Crystal record: Mo2ReSnS8 (Amm2)

This crystal was built from Mo2ReSnS8 (Pmm2; itself made from MoS2 by substitution) by rearranging the Mo and Sn atoms into a pattern of space group Amm2.

Structure relaxed by r2SCAN+D3(BJ) in our DFT code. Also run on that structure: the hybrid HSE06+D3(BJ) (our DFT code) and the hybrid HSEsol (our DFT code). Relaxed separately: rVV10 (our DFT code).

Computing times, on virtual CPUs of a shared AMD EPYC server
Method | k-points | One run
r2SCAN+D3(BJ) (our DFT code) | 6×6×3 | 1.8 min on 2 CPUs
r2SCAN+D3(BJ) (VASP) | 6×6×3 | not given
rVV10 (our DFT code) | 6×6×3 | 96 s on 2 CPUs
r2SCAN (our DFT code) | 6×6×3 | 2.1 min on 2 CPUs
HSE06+D3(BJ) (our DFT code) | 6×6×3 | 98 s on 12 CPUs
HSEsol (our DFT code) | 6×6×3 | 2.9 min on 12 CPUs
One run is the wall time to compute the 24-atom cell from scratch, at fixed geometry with those k-points, plus any analysis of its bands, orbitals and charges, which differs between methods.

The formation energy's elemental references include the S8 molecule. HSE06+D3(BJ) tends to make a metal's bands too wide and its moments too large, so a GGA is often nearer to measurement. HSEsol tends to make a metal's bands too wide and its moments too large, so a GGA is often nearer to measurement. HSEsol is HSE06's screened hybrid on PBEsol in place of PBE. The density of states is a broadened average over interpolated bands, and can be 20% or more from the value at the Fermi level itself. In r2SCAN+D3(BJ) another ordering, of space group Pmm2, lies 73 meV/atom lower.

data_Mo2ReSnS8
_symmetry_space_group_name_H-M 'Amm2'
_symmetry_Int_Tables_number 38
_cell_length_a 12.082
_cell_length_b 6.587
_cell_length_c 11.505
_cell_angle_alpha 90
_cell_angle_beta 90
_cell_angle_gamma 90
loop_
_atom_site_label
_atom_site_fract_x
_atom_site_fract_y
_atom_site_fract_z
S1 0.3716 0.239 0.0768
S2 0.1283 0.2374 0.4217
S3 0.3792 0 0.333
S4 0.3741 0 0.843
S5 0.1235 0 0.1677
S6 0.1285 0 0.6584
Mo1 0 0.2531 0.0825
Mo2 0.5 0 0.1633
Sn1 0.5 0 0.6669
Mo3 0 0 0.3362
Sn2 0 0 0.8329
Re1 0.5 0.25 0.4188

Property | r2SCAN+D3(BJ) | HSE06+D3(BJ) | rVV10 | HSEsol
Formation energy (eV/atom) | −0.590 | n/a | −0.523 | n/a
Volume per atom (Å³) | 19.08 | n/a | 19.86 | n/a
Density of states within 0.4 eV of E_F (states/eV per atom) | 0.27 | 0.20 | 0.31 | 0.20

It has no band gap in r2SCAN+D3(BJ), and the states at the Fermi level are mainly Mo d and S p. It has none in HSE06+D3(BJ) or HSEsol either.